Relaxed structures: Ca5VO6

One point defect at a time was put into Ca5VO6: O vacancy (site 2 of 2); Ca vacancy (site 1 of 3); Ca vacancy (site 2 of 3). The perfect cell has 36 atoms. Its lattice was held, and the atoms relaxed.

Ca5VO6 (C2/m), spin-polarized, not the ground state, relaxed in r2SCAN:
{"group": "C2/m", "cell": {"a": 5.764, "b": 9.983, "c": 5.755, "beta": 109.48}, "sites": [["Ca", "2a", 0, 0, 0], ["Ca", "4g", 0, 0.3355, 0], ["Ca", "4h", 0, 0.167, 0.5], ["O", "4i", 0.2401, 0.5, 0.2582], ["O", "8j", 0.242, 0.3395, 0.7442], ["V", "2d", 0, 0.5, 0.5]]}

A neutral O vacancy (site 2 of 2) in Ca5VO6 (C2/m), 36-atom cell, spin-polarized, not the ground state, relaxed in r2SCAN:
35
Lattice="0.9602 -4.9913 5.4259 0.9602 4.9913 5.4259 -7.6862 0 5.4216" pbc="T T T"
V -3.844 0 2.715
Ca -0.957 1.664 2.71
O -2.916 -1.603 4.04
O -5.691 0.002 4.021
O 0.053 0.009 4.024
O -2.919 1.602 4.036
Ca -4.807 -1.648 5.429
Ca 0.931 -1.634 5.442
Ca -1.917 0.003 5.416
Ca 0.958 1.644 5.414
Ca -4.776 1.585 5.473
O -6.703 -1.606 6.792
O -0.93 -1.598 6.81
O -3.897 -0.01 6.827
O -6.709 1.631 6.785
O -0.927 1.602 6.813
Ca -2.849 -1.669 8.121
V -5.764 -0.012 8.145
V -0.002 0.004 8.14
Ca -2.878 1.664 8.147
Ca -5.766 3.32 8.13
Ca 0.003 3.328 8.133
O 0.92 -1.598 9.456
O -1.844 0 9.453
O -4.834 1.618 9.466
O 0.917 1.601 9.458
Ca -6.725 -4.986 10.842
Ca -0.959 1.64 10.846
Ca -0.963 -1.644 10.853
Ca -3.827 0.022 10.868
O -2.844 -1.603 12.245
O -5.842 0.007 12.249
O -2.846 1.6 12.241
O -0.077 0.003 12.25
Ca -4.826 1.646 13.545

A neutral O vacancy (site 2 of 2) in Ca5VO6 (C2/m), 36-atom cell, spin-polarized, not the ground state, relaxed in PBEsol:
35
Lattice="0.9522 -4.9501 5.3792 0.9522 4.9501 5.3792 -7.6239 0 5.3751" pbc="T T T"
Ca -0.948 -1.65 2.684
V -3.814 -0.001 2.69
O -2.901 -1.576 3.995
O -5.629 0.001 3.979
O 0.071 0.008 3.98
O -2.904 1.576 3.992
Ca -4.768 -1.636 5.384
Ca 0.923 -1.62 5.397
Ca -1.901 0.003 5.369
Ca -4.737 1.571 5.426
O -6.637 -1.578 6.748
O -6.656 1.621 6.721
O -0.917 -1.57 6.761
O -3.885 -0.013 6.783
O -0.913 1.576 6.764
Ca 0.004 -3.299 8.064
Ca -2.824 -1.658 8.053
V -5.724 0.003 8.063
V -0.002 0.005 8.071
Ca -2.855 1.648 8.078
Ca -5.72 3.291 8.059
O 0.905 -1.572 9.365
O -1.813 -0.001 9.364
O -4.803 1.585 9.375
O 0.9 1.572 9.365
Ca -6.67 -4.944 10.749
Ca -6.672 1.63 10.743
Ca -0.954 -1.631 10.761
Ca -3.795 0.02 10.777
Ca -0.951 1.627 10.752
O -2.813 -1.578 12.15
O -2.816 1.572 12.146
O -5.81 0.01 12.154
O -0.091 0.003 12.153
Ca -4.786 1.63 13.431

A neutral Ca vacancy (site 1 of 3) in Ca5VO6 (C2/m), 36-atom cell, spin-polarized, not the ground state, relaxed in r2SCAN:
{"group": "C2/m", "cell": {"a": 11.02, "b": 9.983, "c": 9.406, "beta": 115.16}, "sites": [["Ca", "4g", 0, 0.3297, 0], ["Ca", "4h", 0, 0.3312, 0.5], ["Ca", "4i", 0.1677, 0.5, 0.3321], ["Ca", "8j", 0.1615, 0.1613, 0.8389], ["Ca", "8j", 0.1662, 0.1615, 0.327], ["O", "4i", 0.0034, 0, 0.2927], ["O", "4i", 0.1649, 0.5, 0.0705], ["O", "4i", 0.1664, 0.5, 0.5937], ["O", "8j", 0.0037, 0.3403, 0.755], ["O", "8j", 0.1575, 0.1556, 0.5776], ["O", "8j", 0.1921, 0.16, 0.0985], ["V", "2c", 0, 0, 0.5], ["V", "4i", 0.172, 0.5, 0.8364]]}

A neutral Ca vacancy (site 1 of 3) in Ca5VO6 (C2/m), 36-atom cell, spin-polarized, not the ground state, relaxed in PBEsol:
{"group": "C2/m", "cell": {"a": 10.926, "b": 9.9, "c": 9.328, "beta": 115.15}, "sites": [["Ca", "4g", 0, 0.3302, 0], ["Ca", "4h", 0, 0.3311, 0.5], ["Ca", "4i", 0.168, 0.5, 0.3326], ["Ca", "8j", 0.1617, 0.161, 0.8388], ["Ca", "8j", 0.1666, 0.1614, 0.3272], ["O", "4i", 0.0039, 0, 0.2923], ["O", "4i", 0.1643, 0.5, 0.0693], ["O", "4i", 0.1663, 0.5, 0.5948], ["O", "8j", 0.0043, 0.3407, 0.7554], ["O", "8j", 0.1575, 0.1555, 0.578], ["O", "8j", 0.1936, 0.158, 0.099], ["V", "2c", 0, 0, 0.5], ["V", "4i", 0.1713, 0.5, 0.8363]]}

A neutral Ca vacancy (site 2 of 3) in Ca5VO6 (C2/m), 36-atom cell, spin-polarized, not the ground state, relaxed in r2SCAN:
35
Lattice="0.9602 -4.9913 5.4259 0.9602 4.9913 5.4259 -7.6862 0 5.4216" pbc="T T T"
Ca -0.961 -1.658 2.712
Ca -0.961 1.654 2.712
V -3.903 -0.028 2.79
O -2.907 -1.453 3.879
O 0.098 0.006 4.011
O -2.934 1.586 4.049
Ca -7.594 -0.021 5.39
Ca -4.804 1.574 5.423
Ca -2.015 -0.021 5.456
O -0.947 -1.604 6.8
O -6.674 1.586 6.797
O -0.94 1.59 6.811
O -6.701 -1.453 6.967
O -4.019 0.076 7.004
Ca -5.735 -3.259 8.05
Ca -2.914 -1.672 8.11
V -5.705 -0.028 8.056
V -0.001 0.018 8.138
Ca -2.913 1.732 8.222
Ca -5.734 3.319 8.162
O -5.006 1.37 9.295
O -4.839 -1.593 9.434
O 0.946 -1.604 9.476
O -1.857 0.014 9.458
O 0.939 1.59 9.466
Ca -6.726 -1.637 10.836
Ca -3.844 0.025 10.849
Ca -6.71 1.649 10.834
Ca -0.962 -1.637 10.862
Ca -0.978 1.649 10.864
O -5.83 0.014 12.24
O -2.849 -1.593 12.264
O -0.099 0.006 12.265
O -2.682 1.37 12.403
O -3.669 0.076 14.694

A neutral Ca vacancy (site 2 of 3) in Ca5VO6 (C2/m), 36-atom cell, spin-polarized, not the ground state, relaxed in PBEsol:
35
Lattice="0.9522 -4.9501 5.3792 0.9522 4.9501 5.3792 -7.6239 0 5.3751" pbc="T T T"
Ca -0.953 -1.644 2.689
Ca -0.953 1.639 2.689
V -3.871 -0.029 2.767
O -2.885 -1.445 3.852
O 0.095 0.006 3.982
O -2.912 1.57 4.01
Ca -7.531 -0.021 5.344
Ca -1.999 -0.021 5.409
Ca -4.765 1.559 5.377
O -6.618 1.57 6.743
O -0.929 -1.577 6.756
O -0.923 1.559 6.77
O -6.645 -1.445 6.901
O -3.988 0.072 6.941
Ca -5.689 -3.229 7.981
Ca -2.891 -1.658 8.04
V -5.66 -0.029 7.986
V -0.001 0.019 8.068
Ca -5.687 3.292 8.092
Ca -2.889 1.721 8.151
O -4.964 1.36 9.221
O -4.802 -1.574 9.351
O 0.927 -1.577 9.381
O -1.823 0.013 9.364
O 0.921 1.559 9.366
Ca -6.672 -1.622 10.745
Ca -6.658 1.638 10.744
Ca -0.954 -1.622 10.767
Ca -3.813 0.026 10.756
Ca -0.968 1.638 10.768
O -5.803 0.013 12.147
O -2.824 -1.574 12.16
O -0.097 0.006 12.155
O -2.661 1.36 12.291
O -3.637 0.072 14.571
